Relaxed structures: WRh3

In WRh3, every W atom was replaced by Ru or Re. Each began in the structure of WRh3, and the atoms and the lattice relaxed within its symmetry.

ReRh3 (P63/mmc), relaxed in r2SCAN (our DFT code):
{"group": "P6_3/mmc", "cell": {"a": 5.443, "c": 4.319}, "sites": [["Re", "2d", "1/3", "2/3", 0.75], ["Rh", "6h", 0.1686, 0.3373, 0.25]]}

ReRh3 (P63/mmc), relaxed in PBEsol (our DFT code):
{"group": "P6_3/mmc", "cell": {"a": 5.419, "c": 4.302}, "sites": [["Re", "2d", "1/3", "2/3", 0.75], ["Rh", "6h", 0.1683, 0.3366, 0.25]]}

ReRh3 (P63/mmc), relaxed in AM05 (VASP):
{"group": "P6_3/mmc", "cell": {"a": 5.406, "c": 4.294}, "sites": [["Re", "2d", "1/3", "2/3", 0.75], ["Rh", "6h", 0.1683, 0.3366, 0.25]]}
